Relaxed structures: CuZnGa2

In CuZnGa2, every Cu atom was replaced by Ag or Au. Each began in the structure of CuZnGa2, and the atoms and the lattice relaxed within its symmetry.

CuZnGa2 (Cmcm), relaxed in r2SCAN+SOC:
{"group": "Cmcm", "cell": {"a": 3.842, "b": 8.634, "c": 7.378}, "sites": [["Cu", "4c", 0, 0.2119, 0.75], ["Ga", "8f", 0, 0.358, 0.0476], ["Zn", "4c", 0, 0.0729, 0.25]]}

CuZnGa2 (Cmcm), relaxed in HISS:
{"group": "Cmcm", "cell": {"a": 3.884, "b": 8.637, "c": 7.416}, "sites": [["Cu", "4c", 0, 0.2155, 0.75], ["Ga", "8f", 0, 0.3569, 0.0502], ["Zn", "4c", 0, 0.0702, 0.25]]}

AgZnGa2 (Cmcm), unstable to distortion according to a learned potential, relaxed in PBEsol:
{"group": "Cmcm", "cell": {"a": 3.913, "b": 8.96, "c": 7.908}, "sites": [["Ag", "4c", 0, 0.1979, 0.75], ["Ga", "8f", 0, 0.3626, 0.0337], ["Zn", "4c", 0, 0.089, 0.25]]}

AgZnGa2 (Cmcm), unstable to distortion according to a learned potential, relaxed in r2SCAN+SOC:
{"group": "Cmcm", "cell": {"a": 3.98, "b": 8.905, "c": 7.968}, "sites": [["Ag", "4c", 0, 0.1914, 0.75], ["Ga", "8f", 0, 0.3611, 0.0319], ["Zn", "4c", 0, 0.0968, 0.25]]}

AgZnGa2 (Cmcm), unstable to distortion according to a learned potential, relaxed in HISS:
{"group": "Cmcm", "cell": {"a": 4.032, "b": 8.91, "c": 7.975}, "sites": [["Ag", "4c", 0, 0.1973, 0.75], ["Ga", "8f", 0, 0.3608, 0.0368], ["Zn", "4c", 0, 0.0921, 0.25]]}

AgZnGa2 (Cmcm), unstable to distortion according to a learned potential, relaxed in HSE06:
{"group": "Cmcm", "cell": {"a": 4.04, "b": 8.972, "c": 8.008}, "sites": [["Ag", "4c", 0, 0.1997, 0.75], ["Ga", "8f", 0, 0.3609, 0.0381], ["Zn", "4c", 0, 0.089, 0.25]]}

AuZnGa2 (Cmcm), relaxed in PBEsol:
{"group": "Cmcm", "cell": {"a": 3.846, "b": 8.988, "c": 7.937}, "sites": [["Au", "4c", 0, 0.2073, 0.75], ["Ga", "8f", 0, 0.3651, 0.0369], ["Zn", "4c", 0, 0.0796, 0.25]]}

AuZnGa2 (Cmcm), relaxed in r2SCAN+SOC:
{"group": "Cmcm", "cell": {"a": 3.921, "b": 8.906, "c": 7.916}, "sites": [["Au", "4c", 0, 0.2037, 0.75], ["Ga", "8f", 0, 0.3634, 0.0376], ["Zn", "4c", 0, 0.0842, 0.25]]}

AuZnGa2 (Cmcm), relaxed in HISS:
{"group": "Cmcm", "cell": {"a": 3.912, "b": 8.969, "c": 7.928}, "sites": [["Au", "4c", 0, 0.2057, 0.75], ["Ga", "8f", 0, 0.3636, 0.0385], ["Zn", "4c", 0, 0.0817, 0.25]]}

AuZnGa2 (Cmcm), relaxed in HSE06:
{"group": "Cmcm", "cell": {"a": 3.934, "b": 9.02, "c": 7.967}, "sites": [["Au", "4c", 0, 0.2065, 0.75], ["Ga", "8f", 0, 0.3636, 0.0394], ["Zn", "4c", 0, 0.0808, 0.25]]}

AuZnGa2 (Cmcm), held on the lattice of CuZnGa2, relaxed in r2SCAN:
{"group": "Cmcm", "cell": {"a": 3.821, "b": 8.621, "c": 7.433}, "sites": [["Au", "4c", 0, 0.1999, 0.75], ["Ga", "8f", 0, 0.3654, 0.0359], ["Zn", "4c", 0, 0.0882, 0.25]]}

AuZnGa2 (Cmcm), held on the lattice of CuZnGa2, relaxed in PBEsol:
{"group": "Cmcm", "cell": {"a": 3.775, "b": 8.638, "c": 7.424}, "sites": [["Au", "4c", 0, 0.2027, 0.75], ["Ga", "8f", 0, 0.3662, 0.036], ["Zn", "4c", 0, 0.085, 0.25]]}

AuZnGa2 (Cmcm), held on the lattice of CuZnGa2, relaxed in r2SCAN+SOC:
{"group": "Cmcm", "cell": {"a": 3.842, "b": 8.634, "c": 7.378}, "sites": [["Au", "4c", 0, 0.2001, 0.75], ["Ga", "8f", 0, 0.3654, 0.0369], ["Zn", "4c", 0, 0.0881, 0.25]]}

AuZnGa2 (Cmcm), held on the lattice of CuZnGa2, relaxed in HISS:
{"group": "Cmcm", "cell": {"a": 3.885, "b": 8.635, "c": 7.418}, "sites": [["Au", "4c", 0, 0.2027, 0.75], ["Ga", "8f", 0, 0.365, 0.0394], ["Zn", "4c", 0, 0.0862, 0.25]]}

AuZnGa2 (Cmcm), held on the lattice of CuZnGa2, relaxed in HSE06:
{"group": "Cmcm", "cell": {"a": 3.894, "b": 8.697, "c": 7.48}, "sites": [["Au", "4c", 0, 0.2037, 0.75], ["Ga", "8f", 0, 0.365, 0.0395], ["Zn", "4c", 0, 0.0849, 0.25]]}
